Relaxed structures: PbTiN2

In PbTiN2, every Ti atom was replaced by Zr or Hf. Each began in the structure of PbTiN2, and the atoms and the lattice relaxed within its symmetry.

PbHfN2 (P3m1), held on the lattice of PbTiN2, relaxed in PBE+D3(BJ):
{"group": "P3m1", "cell": {"a": 3.334, "c": 7.091}, "sites": [["Hf", "1a", 0, 0, 0.526], ["N", "1a", 0, 0, 0.8098], ["N", "1c", "2/3", "1/3", 0.4372], ["Pb", "1c", "2/3", "1/3", 0.9869]]}
